Relaxed structures: Mg2Pb

A uniaxial stress strained Mg2Pb along [110]. Positive strain is tensile. The atoms and the rest of the lattice relaxed, so that the only stress is the imposed one.

Mg2Pb (Fm-3m), relaxed in r2SCAN+D3(BJ) (VASP):
{"group": "Fm-3m", "cell": {"a": 6.809}, "sites": [["Mg", "8c", 0.25, 0.25, 0.25], ["Pb", "4a", 0, 0, 0]]}

Mg2Pb (Fm-3m), -2% uniaxial strain along [110], relaxed in PBEsol (VASP):
{"group": "Immm", "cell": {"a": 4.732, "b": 4.849, "c": 6.871}, "sites": [["Mg", "4j", 0, 0.5, 0.2473], ["Pb", "2a", 0, 0, 0]]}

Mg2Pb (Fm-3m), -2% uniaxial strain along [110], relaxed in r2SCAN+D3(BJ) (VASP):
{"group": "Immm", "cell": {"a": 4.718, "b": 4.827, "c": 6.847}, "sites": [["Mg", "4j", 0, 0.5, 0.248], ["Pb", "2a", 0, 0, 0]]}

Mg2Pb (Fm-3m), -2% uniaxial strain along [110], relaxed in PBE (SIESTA):
{"group": "Immm", "cell": {"a": 4.812, "b": 4.927, "c": 6.985}, "sites": [["Mg", "4j", 0, 0.5, 0.2478], ["Pb", "2a", 0, 0, 0]]}

Mg2Pb (Fm-3m), -1% uniaxial strain along [110], relaxed in PBEsol (VASP):
{"group": "Immm", "cell": {"a": 4.781, "b": 4.839, "c": 6.851}, "sites": [["Mg", "4j", 0, 0.5, 0.2487], ["Pb", "2a", 0, 0, 0]]}

Mg2Pb (Fm-3m), -1% uniaxial strain along [110], relaxed in r2SCAN+D3(BJ) (VASP):
{"group": "Immm", "cell": {"a": 4.766, "b": 4.821, "c": 6.828}, "sites": [["Mg", "4j", 0, 0.5, 0.2491], ["Pb", "2a", 0, 0, 0]]}

Mg2Pb (Fm-3m), -1% uniaxial strain along [110], relaxed in PBE (SIESTA):
{"group": "Immm", "cell": {"a": 4.861, "b": 4.916, "c": 6.965}, "sites": [["Mg", "4j", 0, 0.5, 0.2492], ["Pb", "2a", 0, 0, 0]]}

Mg2Pb (Fm-3m), +1% uniaxial strain along [110], relaxed in PBEsol (VASP):
{"group": "Immm", "cell": {"a": 4.819, "b": 4.877, "c": 6.806}, "sites": [["Mg", "4j", 0, 0.5, 0.2488], ["Pb", "2a", 0, 0, 0]]}

Mg2Pb (Fm-3m), +1% uniaxial strain along [110], relaxed in r2SCAN+D3(BJ) (VASP):
{"group": "Immm", "cell": {"a": 4.809, "b": 4.863, "c": 6.788}, "sites": [["Mg", "4j", 0, 0.5, 0.2491], ["Pb", "2a", 0, 0, 0]]}

Mg2Pb (Fm-3m), +1% uniaxial strain along [110], relaxed in PBE (SIESTA):
{"group": "Immm", "cell": {"a": 4.901, "b": 4.96, "c": 6.922}, "sites": [["Mg", "4j", 0, 0.5, 0.2491], ["Pb", "2a", 0, 0, 0]]}

Mg2Pb (Fm-3m), +2% uniaxial strain along [110], relaxed in PBEsol (VASP):
{"group": "Immm", "cell": {"a": 4.812, "b": 4.925, "c": 6.784}, "sites": [["Mg", "4j", 0, 0.5, 0.2477], ["Pb", "2a", 0, 0, 0]]}

Mg2Pb (Fm-3m), +2% uniaxial strain along [110], relaxed in PBE (Quantum ESPRESSO):
{"group": "Immm", "cell": {"a": 4.874, "b": 4.989, "c": 6.876}, "sites": [["Mg", "4j", 0, 0.5, 0.2476], ["Pb", "2a", 0, 0, 0]]}

Mg2Pb (Fm-3m), +2% uniaxial strain along [110], relaxed in r2SCAN+D3(BJ) (VASP):
{"group": "Immm", "cell": {"a": 4.803, "b": 4.911, "c": 6.768}, "sites": [["Mg", "4j", 0, 0.5, 0.2482], ["Pb", "2a", 0, 0, 0]]}

Mg2Pb (Fm-3m), +2% uniaxial strain along [110], other dimensions held, relaxed in PBEsol (VASP):
{"group": "Immm", "cell": {"a": 4.829, "b": 4.925, "c": 6.829}, "sites": [["Mg", "4j", 0, 0.5, 0.2481], ["Pb", "2a", 0, 0, 0]]}

Mg2Pb (Fm-3m), +2% uniaxial strain along [110], other dimensions held, relaxed in r2SCAN+D3(BJ) (VASP):
{"group": "Immm", "cell": {"a": 4.814, "b": 4.911, "c": 6.809}, "sites": [["Mg", "4j", 0, 0.5, 0.2485], ["Pb", "2a", 0, 0, 0]]}

Mg2Pb (Fm-3m), +2% uniaxial strain along [110], other dimensions held, relaxed in PBE (SIESTA):
{"group": "Immm", "cell": {"a": 4.91, "b": 5.009, "c": 6.944}, "sites": [["Mg", "4j", 0, 0.5, 0.2483], ["Pb", "2a", 0, 0, 0]]}
